Relaxed structures: CoNiSi4

In CoNiSi4, one Si atom in 16 (10-fold site) was replaced by Al, Ge or As. All runs used one cell of 24 atoms, in which the atoms and the lattice relaxed.

Al substituting for Si (10-fold site) in CoNiSi4 (R-3m), 1 in 16, relaxed in PBEsol (VASP):
{"group": "R3m", "cell": {"a": 7.565, "c": 18.547}, "sites": [["Al", "3a", 0, 0, 0.1263], ["Co", "3a", 0, 0, 0.4999], ["Co", "9b", 0.007, 0.5035, 0.5008], ["Ni", "3a", 0, 0, 0.9978], ["Ni", "9b", 0.1667, 0.3334, 0.3333], ["Si", "3a", 0, 0, 0.3769], ["Si", "3a", 0, 0, 0.6231], ["Si", "3a", 0, 0, 0.8734], ["Si", "9b", 0.0001, 0.5, 0.6232], ["Si", "9b", 0.0001, 0.5001, 0.1269], ["Si", "9b", 0.0005, 0.5002, 0.8729], ["Si", "9b", 0.1668, 0.3336, 0.7104]]}

Ge substituting for Si (10-fold site) in CoNiSi4 (R-3m), 1 in 16, relaxed in PBEsol (VASP):
{"group": "R3m", "cell": {"a": 7.567, "c": 18.547}, "sites": [["Co", "3a", 0, 0, 0.5001], ["Co", "9b", 0.1687, 0.3373, 0.8328], ["Ge", "3a", 0, 0, 0.8737], ["Ni", "3a", 0, 0, 0.0016], ["Ni", "9b", 0.1669, 0.3338, 0.3333], ["Si", "3a", 0, 0, 0.127], ["Si", "3a", 0, 0, 0.3769], ["Si", "3a", 0, 0, 0.6231], ["Si", "9b", 0.0001, 0.5001, 0.3769], ["Si", "9b", 0.0026, 0.5013, 0.1262], ["Si", "9b", 0.1667, 0.3335, 0.2064], ["Si", "9b", 0.1681, 0.3362, 0.957]]}

As substituting for Si (10-fold site) in CoNiSi4 (R-3m), 1 in 16, relaxed in PBEsol (VASP):
{"group": "R3m", "cell": {"a": 7.585, "c": 18.573}, "sites": [["As", "3a", 0, 0, 0.3734], ["Co", "3a", 0, 0, 0.0005], ["Co", "9b", 0.168, 0.3359, 0.3329], ["Ni", "3a", 0, 0, 0.5013], ["Ni", "9b", 0.1672, 0.3345, 0.8333], ["Si", "3a", 0, 0, 0.1232], ["Si", "3a", 0, 0, 0.6272], ["Si", "3a", 0, 0, 0.877], ["Si", "9b", 0.0002, 0.5001, 0.8767], ["Si", "9b", 0.0058, 0.5029, 0.6254], ["Si", "9b", 0.1668, 0.3337, 0.7064], ["Si", "9b", 0.1699, 0.3398, 0.4578]]}
